Relaxed structures: Pt2AuZn7

In Pt2AuZn7, one Pt atom in 6 (8-fold site) was replaced by Al, Co or Ni. All runs used one cell of 30 atoms, in which the atoms and the lattice relaxed.

Pt2AuZn7 (P3m1), relaxed in PBEsol:
{"group": "P3m1", "cell": {"a": 4.269, "c": 10.157}, "sites": [["Au", "1b", "1/3", "2/3", 0.3381], ["Pt", "1a", 0, 0, 0.001], ["Pt", "1c", "2/3", "1/3", 0.6572], ["Zn", "1a", 0, 0, 0.2444], ["Zn", "1a", 0, 0, 0.5063], ["Zn", "1a", 0, 0, 0.7582], ["Zn", "1b", "1/3", "2/3", 0.0753], ["Zn", "1b", "1/3", "2/3", 0.6189], ["Zn", "1c", "2/3", "1/3", 0.4024], ["Zn", "1c", "2/3", "1/3", 0.9148]]}

Pt2AuZn7 (P3m1), relaxed in r2SCAN+rVV10:
{"group": "P3m1", "cell": {"a": 4.271, "c": 10.143}, "sites": [["Au", "1b", "1/3", "2/3", 0.3379], ["Pt", "1a", 0, 0, 0.001], ["Pt", "1c", "2/3", "1/3", 0.6568], ["Zn", "1a", 0, 0, 0.2446], ["Zn", "1a", 0, 0, 0.5062], ["Zn", "1a", 0, 0, 0.758], ["Zn", "1b", "1/3", "2/3", 0.0749], ["Zn", "1b", "1/3", "2/3", 0.6206], ["Zn", "1c", "2/3", "1/3", 0.4018], ["Zn", "1c", "2/3", "1/3", 0.9147]]}

Pt2AuZn7 (P3m1), relaxed in HISS:
{"group": "P3m1", "cell": {"a": 4.314, "c": 10.248}, "sites": [["Au", "1b", "1/3", "2/3", 0.6584], ["Pt", "1a", 0, 0, 0.9994], ["Pt", "1c", "2/3", "1/3", 0.3468], ["Zn", "1a", 0, 0, 0.2419], ["Zn", "1a", 0, 0, 0.4934], ["Zn", "1a", 0, 0, 0.7565], ["Zn", "1b", "1/3", "2/3", 0.3757], ["Zn", "1b", "1/3", "2/3", 0.9239], ["Zn", "1c", "2/3", "1/3", 0.088], ["Zn", "1c", "2/3", "1/3", 0.5995]]}

Pt2AuZn7 (P3m1), relaxed in HSE06:
{"group": "P3m1", "cell": {"a": 4.328, "c": 10.292}, "sites": [["Au", "1b", "1/3", "2/3", 0.6592], ["Pt", "1a", 0, 0, 0.9995], ["Pt", "1c", "2/3", "1/3", 0.3466], ["Zn", "1a", 0, 0, 0.2414], ["Zn", "1a", 0, 0, 0.4932], ["Zn", "1a", 0, 0, 0.7571], ["Zn", "1b", "1/3", "2/3", 0.3747], ["Zn", "1b", "1/3", "2/3", 0.9246], ["Zn", "1c", "2/3", "1/3", 0.0878], ["Zn", "1c", "2/3", "1/3", 0.5994]]}

Al substituting for Pt (8-fold site) in Pt2AuZn7 (P3m1), 1 in 6, relaxed in r2SCAN:
{"group": "P31m", "cell": {"a": 7.442, "c": 10.256}, "sites": [["Al", "1a", 0, 0, 0.0056], ["Au", "3c", 0, 0.3351, 0.3398], ["Pt", "2b", "1/3", "2/3", 0.9989], ["Pt", "3c", 0, 0.6699, 0.6524], ["Zn", "1a", 0, 0, 0.249], ["Zn", "1a", 0, 0, 0.5116], ["Zn", "1a", 0, 0, 0.762], ["Zn", "2b", "1/3", "2/3", 0.2424], ["Zn", "2b", "1/3", "2/3", 0.506], ["Zn", "2b", "1/3", "2/3", 0.7564], ["Zn", "3c", 0, 0.3365, 0.6252], ["Zn", "3c", 0, 0.3494, 0.0803], ["Zn", "3c", 0, 0.652, 0.907], ["Zn", "3c", 0, 0.6678, 0.3999]]}

Al substituting for Pt (8-fold site) in Pt2AuZn7 (P3m1), 1 in 6, relaxed in PBEsol:
{"group": "P31m", "cell": {"a": 7.406, "c": 10.213}, "sites": [["Al", "1a", 0, 0, 0.0055], ["Au", "3c", 0, 0.334, 0.3413], ["Pt", "2b", "1/3", "2/3", 0.999], ["Pt", "3c", 0, 0.6709, 0.6527], ["Zn", "1a", 0, 0, 0.2488], ["Zn", "1a", 0, 0, 0.5109], ["Zn", "1a", 0, 0, 0.7619], ["Zn", "2b", "1/3", "2/3", 0.2429], ["Zn", "2b", "1/3", "2/3", 0.5055], ["Zn", "2b", "1/3", "2/3", 0.7561], ["Zn", "3c", 0, 0.3374, 0.6222], ["Zn", "3c", 0, 0.3509, 0.0826], ["Zn", "3c", 0, 0.6505, 0.9067], ["Zn", "3c", 0, 0.6669, 0.3996]]}

Al substituting for Pt (8-fold site) in Pt2AuZn7 (P3m1), 1 in 6, relaxed in r2SCAN+rVV10:
{"group": "P31m", "cell": {"a": 7.41, "c": 10.198}, "sites": [["Al", "1a", 0, 0, 0.9948], ["Au", "3c", 0, 0.6655, 0.6593], ["Pt", "2b", "1/3", "2/3", 0.0008], ["Pt", "3c", 0, 0.3306, 0.3475], ["Zn", "1a", 0, 0, 0.2385], ["Zn", "1a", 0, 0, 0.4895], ["Zn", "1a", 0, 0, 0.7515], ["Zn", "2b", "1/3", "2/3", 0.2437], ["Zn", "2b", "1/3", "2/3", 0.4943], ["Zn", "2b", "1/3", "2/3", 0.7571], ["Zn", "3c", 0, 0.3327, 0.6009], ["Zn", "3c", 0, 0.3471, 0.0923], ["Zn", "3c", 0, 0.6515, 0.919], ["Zn", "3c", 0, 0.6639, 0.3758]]}

Al substituting for Pt (8-fold site) in Pt2AuZn7 (P3m1), 1 in 6, relaxed in HISS:
{"group": "P31m", "cell": {"a": 7.487, "c": 10.324}, "sites": [["Al", "1a", 0, 0, 0.9963], ["Au", "3c", 0, 0.6678, 0.6549], ["Pt", "2b", "1/3", "2/3", 0.0007], ["Pt", "3c", 0, 0.3309, 0.3515], ["Zn", "1a", 0, 0, 0.2399], ["Zn", "1a", 0, 0, 0.4905], ["Zn", "1a", 0, 0, 0.7535], ["Zn", "2b", "1/3", "2/3", 0.2437], ["Zn", "2b", "1/3", "2/3", 0.4932], ["Zn", "2b", "1/3", "2/3", 0.7569], ["Zn", "3c", 0, 0.3349, 0.6025], ["Zn", "3c", 0, 0.3575, 0.0987], ["Zn", "3c", 0, 0.6422, 0.9138], ["Zn", "3c", 0, 0.6643, 0.3723]]}

Al substituting for Pt (8-fold site) in Pt2AuZn7 (P3m1), 1 in 6, relaxed in HSE06:
{"group": "P31m", "cell": {"a": 7.512, "c": 10.365}, "sites": [["Al", "1a", 0, 0, 0.9956], ["Au", "3c", 0, 0.6667, 0.6565], ["Pt", "2b", "1/3", "2/3", 0.0011], ["Pt", "3c", 0, 0.3304, 0.3508], ["Zn", "1a", 0, 0, 0.2391], ["Zn", "1a", 0, 0, 0.4893], ["Zn", "1a", 0, 0, 0.7527], ["Zn", "2b", "1/3", "2/3", 0.2433], ["Zn", "2b", "1/3", "2/3", 0.4933], ["Zn", "2b", "1/3", "2/3", 0.7579], ["Zn", "3c", 0, 0.334, 0.6019], ["Zn", "3c", 0, 0.3552, 0.0975], ["Zn", "3c", 0, 0.6443, 0.9158], ["Zn", "3c", 0, 0.6638, 0.3717]]}

Co substituting for Pt (8-fold site) in Pt2AuZn7 (P3m1), 1 in 6, relaxed in r2SCAN:
{"group": "P31m", "cell": {"a": 7.388, "c": 10.177}, "sites": [["Au", "3c", 0, 0.6744, 0.666], ["Co", "1a", 0, 0, 0.004], ["Pt", "2b", "1/3", "2/3", 0.9968], ["Pt", "3c", 0, 0.3313, 0.3407], ["Zn", "1a", 0, 0, 0.2342], ["Zn", "1a", 0, 0, 0.4945], ["Zn", "1a", 0, 0, 0.7737], ["Zn", "2b", "1/3", "2/3", 0.2388], ["Zn", "2b", "1/3", "2/3", 0.4904], ["Zn", "2b", "1/3", "2/3", 0.7538], ["Zn", "3c", 0, 0.3213, 0.0801], ["Zn", "3c", 0, 0.3396, 0.5957], ["Zn", "3c", 0, 0.6651, 0.3799], ["Zn", "3c", 0, 0.6816, 0.9324]]}

Co substituting for Pt (8-fold site) in Pt2AuZn7 (P3m1), 1 in 6, relaxed in PBEsol:
{"group": "P31m", "cell": {"a": 7.353, "c": 10.132}, "sites": [["Au", "3c", 0, 0.3249, 0.3345], ["Co", "1a", 0, 0, 0.9958], ["Pt", "2b", "1/3", "2/3", 0.0035], ["Pt", "3c", 0, 0.669, 0.6602], ["Zn", "1a", 0, 0, 0.2264], ["Zn", "1a", 0, 0, 0.5045], ["Zn", "1a", 0, 0, 0.7653], ["Zn", "2b", "1/3", "2/3", 0.2467], ["Zn", "2b", "1/3", "2/3", 0.5094], ["Zn", "2b", "1/3", "2/3", 0.7612], ["Zn", "3c", 0, 0.3188, 0.0687], ["Zn", "3c", 0, 0.335, 0.617], ["Zn", "3c", 0, 0.6597, 0.4044], ["Zn", "3c", 0, 0.6778, 0.9204]]}

Co substituting for Pt (8-fold site) in Pt2AuZn7 (P3m1), 1 in 6, relaxed in r2SCAN+rVV10:
{"group": "P31m", "cell": {"a": 7.357, "c": 10.121}, "sites": [["Au", "3c", 0, 0.3254, 0.3344], ["Co", "1a", 0, 0, 0.996], ["Pt", "2b", "1/3", "2/3", 0.0034], ["Pt", "3c", 0, 0.6688, 0.6598], ["Zn", "1a", 0, 0, 0.2267], ["Zn", "1a", 0, 0, 0.5047], ["Zn", "1a", 0, 0, 0.7655], ["Zn", "2b", "1/3", "2/3", 0.2467], ["Zn", "2b", "1/3", "2/3", 0.5091], ["Zn", "2b", "1/3", "2/3", 0.761], ["Zn", "3c", 0, 0.3184, 0.0683], ["Zn", "3c", 0, 0.335, 0.6187], ["Zn", "3c", 0, 0.6602, 0.4039], ["Zn", "3c", 0, 0.6784, 0.9204]]}

Co substituting for Pt (8-fold site) in Pt2AuZn7 (P3m1), 1 in 6, relaxed in HISS:
{"group": "P31m", "cell": {"a": 7.43, "c": 10.23}, "sites": [["Au", "3c", 0, 0.6753, 0.6621], ["Co", "1a", 0, 0, 0.0036], ["Pt", "2b", "1/3", "2/3", 0.9976], ["Pt", "3c", 0, 0.3278, 0.3438], ["Zn", "1a", 0, 0, 0.2337], ["Zn", "1a", 0, 0, 0.4933], ["Zn", "1a", 0, 0, 0.7738], ["Zn", "2b", "1/3", "2/3", 0.2396], ["Zn", "2b", "1/3", "2/3", 0.4908], ["Zn", "2b", "1/3", "2/3", 0.7548], ["Zn", "3c", 0, 0.3218, 0.0823], ["Zn", "3c", 0, 0.3403, 0.5969], ["Zn", "3c", 0, 0.6618, 0.3774], ["Zn", "3c", 0, 0.6815, 0.9311]]}

Co substituting for Pt (8-fold site) in Pt2AuZn7 (P3m1), 1 in 6, relaxed in HSE06:
{"group": "P31m", "cell": {"a": 7.456, "c": 10.277}, "sites": [["Au", "3c", 0, 0.3257, 0.3373], ["Co", "1a", 0, 0, 0.9964], ["Pt", "2b", "1/3", "2/3", 0.0023], ["Pt", "3c", 0, 0.6708, 0.656], ["Zn", "1a", 0, 0, 0.2261], ["Zn", "1a", 0, 0, 0.5068], ["Zn", "1a", 0, 0, 0.7666], ["Zn", "2b", "1/3", "2/3", 0.2444], ["Zn", "2b", "1/3", "2/3", 0.5093], ["Zn", "2b", "1/3", "2/3", 0.761], ["Zn", "3c", 0, 0.3191, 0.0685], ["Zn", "3c", 0, 0.3368, 0.6242], ["Zn", "3c", 0, 0.6607, 0.4029], ["Zn", "3c", 0, 0.678, 0.9176]]}

Ni substituting for Pt (8-fold site) in Pt2AuZn7 (P3m1), 1 in 6, relaxed in r2SCAN:
{"group": "P31m", "cell": {"a": 7.402, "c": 10.137}, "sites": [["Au", "3c", 0, 0.3276, 0.3346], ["Ni", "1a", 0, 0, 0.998], ["Pt", "2b", "1/3", "2/3", 0.0025], ["Pt", "3c", 0, 0.6685, 0.6589], ["Zn", "1a", 0, 0, 0.2302], ["Zn", "1a", 0, 0, 0.5063], ["Zn", "1a", 0, 0, 0.7661], ["Zn", "2b", "1/3", "2/3", 0.246], ["Zn", "2b", "1/3", "2/3", 0.508], ["Zn", "2b", "1/3", "2/3", 0.7597], ["Zn", "3c", 0, 0.3214, 0.0687], ["Zn", "3c", 0, 0.3345, 0.6211], ["Zn", "3c", 0, 0.6624, 0.4031], ["Zn", "3c", 0, 0.676, 0.9191]]}

Ni substituting for Pt (8-fold site) in Pt2AuZn7 (P3m1), 1 in 6, relaxed in PBEsol:
{"group": "P31m", "cell": {"a": 7.367, "c": 10.093}, "sites": [["Au", "3c", 0, 0.6731, 0.6647], ["Ni", "1a", 0, 0, 0.0021], ["Pt", "2b", "1/3", "2/3", 0.9974], ["Pt", "3c", 0, 0.3309, 0.3404], ["Zn", "1a", 0, 0, 0.2342], ["Zn", "1a", 0, 0, 0.4944], ["Zn", "1a", 0, 0, 0.7696], ["Zn", "2b", "1/3", "2/3", 0.2404], ["Zn", "2b", "1/3", "2/3", 0.4923], ["Zn", "2b", "1/3", "2/3", 0.7537], ["Zn", "3c", 0, 0.3246, 0.0803], ["Zn", "3c", 0, 0.3383, 0.597], ["Zn", "3c", 0, 0.6649, 0.3817], ["Zn", "3c", 0, 0.6782, 0.9301]]}

Ni substituting for Pt (8-fold site) in Pt2AuZn7 (P3m1), 1 in 6, relaxed in r2SCAN+rVV10:
{"group": "P31m", "cell": {"a": 7.371, "c": 10.081}, "sites": [["Au", "3c", 0, 0.3275, 0.3351], ["Ni", "1a", 0, 0, 0.9981], ["Pt", "2b", "1/3", "2/3", 0.0026], ["Pt", "3c", 0, 0.6686, 0.6592], ["Zn", "1a", 0, 0, 0.2306], ["Zn", "1a", 0, 0, 0.5056], ["Zn", "1a", 0, 0, 0.7659], ["Zn", "2b", "1/3", "2/3", 0.2464], ["Zn", "2b", "1/3", "2/3", 0.5075], ["Zn", "2b", "1/3", "2/3", 0.7594], ["Zn", "3c", 0, 0.3213, 0.0694], ["Zn", "3c", 0, 0.3346, 0.62], ["Zn", "3c", 0, 0.6622, 0.4026], ["Zn", "3c", 0, 0.6761, 0.9196]]}

Ni substituting for Pt (8-fold site) in Pt2AuZn7 (P3m1), 1 in 6, relaxed in HISS:
{"group": "P31m", "cell": {"a": 7.449, "c": 10.179}, "sites": [["Au", "3c", 0, 0.3285, 0.3386], ["Ni", "1a", 0, 0, 0.9987], ["Pt", "2b", "1/3", "2/3", 0.0016], ["Pt", "3c", 0, 0.6699, 0.6558], ["Zn", "1a", 0, 0, 0.2319], ["Zn", "1a", 0, 0, 0.5073], ["Zn", "1a", 0, 0, 0.7658], ["Zn", "2b", "1/3", "2/3", 0.2449], ["Zn", "2b", "1/3", "2/3", 0.5072], ["Zn", "2b", "1/3", "2/3", 0.7587], ["Zn", "3c", 0, 0.3239, 0.0711], ["Zn", "3c", 0, 0.3358, 0.6238], ["Zn", "3c", 0, 0.6632, 0.4013], ["Zn", "3c", 0, 0.673, 0.9163]]}

Ni substituting for Pt (8-fold site) in Pt2AuZn7 (P3m1), 1 in 6, relaxed in HSE06:
{"group": "P31m", "cell": {"a": 7.474, "c": 10.228}, "sites": [["Au", "3c", 0, 0.3289, 0.3381], ["Ni", "1a", 0, 0, 0.9987], ["Pt", "2b", "1/3", "2/3", 0.0014], ["Pt", "3c", 0, 0.6695, 0.6556], ["Zn", "1a", 0, 0, 0.2314], ["Zn", "1a", 0, 0, 0.5076], ["Zn", "1a", 0, 0, 0.7665], ["Zn", "2b", "1/3", "2/3", 0.2441], ["Zn", "2b", "1/3", "2/3", 0.5074], ["Zn", "2b", "1/3", "2/3", 0.7593], ["Zn", "3c", 0, 0.324, 0.0705], ["Zn", "3c", 0, 0.3355, 0.6252], ["Zn", "3c", 0, 0.6636, 0.4013], ["Zn", "3c", 0, 0.6732, 0.9163]]}
